Hexagonal Tb2Ni12P7 from first principles

The starting structure is Materials Project mp-1190664.

VASP relaxed the atoms and the lattice in PBE, with PBE PAW potentials (P, Ni_pv, Tb_3), a 520 eV cutoff, Gaussian smearing of 0.1 eV and 4×4×7 k-points along the computed cell's own vectors. The spins are collinear and spin–orbit coupling is left out, so no moment has an orbital part. An atom's moment is the part within a sphere round it, so the atoms' moments needn't add up to the cell's.

Computing times, on virtual CPUs of a shared Intel Xeon server
Method | k-points | Work | Runs | Total CPU time
PBE (VASP) | 4×4×7 | 1 cell of 21 atoms, relaxed | 4 | 4.3 h
A total includes any relaxation, mostly from another method's geometry, and further runs for band edges, spin states, other properties or references, whose cells and meshes can differ.

The 4f electrons of Tb are frozen in the core, as in Tb³⁺, so no computed moment includes theirs. By Hund's rules the free ion has 9 μB, from spin and orbit together, and a crystal's field can lower that. The PBE formation energy is against the pure elements, each relaxed by the same method, and has no fitted corrections. In a test on known compounds, such values lay typically 0.05 eV per atom from measured enthalpies, and over 0.18 in one case of ten. It doesn't show whether the crystal is stable against other compounds.

Net spin moment of the 21-atom cell, without the 4f electrons of Tb: PBE gives 0.00 μB
Formation energy: PBE gives −0.782 eV/atom
Volume: PBE gives 12.41 Å³ per atom

In PBE the state given has no atom with a moment of 0.1 μB or more, and no gap or one of under 0.1 eV. Its spins started with sizes of 1.5 μB on Ni. The crystal was first relaxed from a start with parallel spins, and two other patterns of signs were then tried at that geometry. Both ended with much the same moments as the first. An order that wasn't tried may lie lower. The relaxation kept the symmetry of the atoms and their starting spins. Any distortions of under 0.02 Å were then averaged out.

The crystal is hexagonal (P-6). Its 21-atom cell in extended XYZ format, in Å:
21
Lattice="9.0283 0 0 -4.5142 7.8187 0 0 0 3.6933" pbc="T T T"
P -1.35 6.944 0
P 2.174 5.516 0
P -0.824 3.178 0
P 2.316 2.307 1.847
P 5.354 4.659 1.847
P 5.872 0.853 1.847
P 0 0 0
Ni -2.281 4.9 0
Ni 0.87 7.344 0
Ni 1.411 3.393 0
Ni 1.922 0.962 0
Ni 4.386 5.673 0
Ni 7.234 1.184 0
Ni 3.661 0.384 1.847
Ni 3.016 4.456 1.847
Ni 6.865 2.979 1.847
Ni -3.121 6.877 1.847
Ni 3.002 7.083 1.847
Ni 0.119 1.678 1.847
Tb 4.514 2.606 0
Tb 0 5.212 1.847

Spin moments in μB, without the 4f electrons of Tb, in the same order of atoms:
PBE: 0.00 0.00 0.00 0.00 0.00 0.00 0.00 0.00 0.00 0.00 0.00 0.00 0.00 0.00 0.00 0.00 0.00 0.00 0.00 0.00 0.00